Computed properties of Ca3MgB16 (Pm)

This crystal was modelled from MgB4 (Pnma) by replacing 75% of the Mg by Ca in an ordered pattern.

r2SCAN: meta-GGA DFT (VASP), gave the structure
HSE06: hybrid DFT (VASP), at the r2SCAN geometry
PBEsol: plane-wave DFT (VASP), relaxed for itself

Computing times, on virtual CPUs of a shared Intel Xeon server
Method | k-points | One run
r2SCAN (VASP) | 6×7×4 | 5.8 min on 2 CPUs
PBEsol (VASP) | 6×7×4 | 3.5 min on 2 CPUs
HSE06 (VASP) | 3×4×2 | 5.5 min on 16 CPUs
HSEsol (VASP) | 3×4×2 | 6.2 min on 16 CPUs
One run is the wall time to compute the 20-atom cell from scratch, at fixed geometry with those k-points, plus any analysis of its bands, orbitals and charges, which differs between methods.

The density of states is a broadened average over interpolated bands, and can be 20% or more from the value at the Fermi level itself.

The crystal is monoclinic (Pm). Its primitive cell in extended XYZ format, in Å:
20
Lattice="5.4441 0 0.0267 0 4.382 0 0.0365 0 8.0691" pbc="T T T"
B 3.223 1.096 1.11
B 2.287 3.287 6.991
B 4.996 3.287 5.136
B 0.481 1.096 2.927
B 4.119 1.096 2.654
B 1.364 3.287 5.377
B 4.085 3.287 6.698
B 1.424 1.096 1.426
B 3.396 0.252 7.526
B 2.12 4.128 0.644
B 4.78 4.124 3.486
B 0.651 0.253 4.561
B 0.651 1.938 4.561
B 4.78 2.449 3.486
B 2.12 2.445 0.644
B 3.396 1.939 7.526
Ca 3.152 1.096 5.133
Ca 5.021 3.287 1.131
Ca 0.484 1.096 6.977
Mg 2.273 3.287 2.961

At 0 K, the machine-learned potential MACE-MPA-0 finds no imaginary vibration in a supercell of 80 atoms. Its r2SCAN energy of mixing from MgB4 and CaB4 in the Pnma structure is +13 meV/atom.

Property | Method and value
Band gap (eV) | r2SCAN gives 0.05, HSE06 gives 0.28, PBEsol gives 0.00
Formation energy (eV/atom) | r2SCAN gives −0.317, PBEsol gives −0.288
Volume per atom (Å³) | r2SCAN gives 9.62, PBEsol gives 9.48
Density of states within 0.4 eV of E_F (states/eV per atom) | PBEsol gives 0.03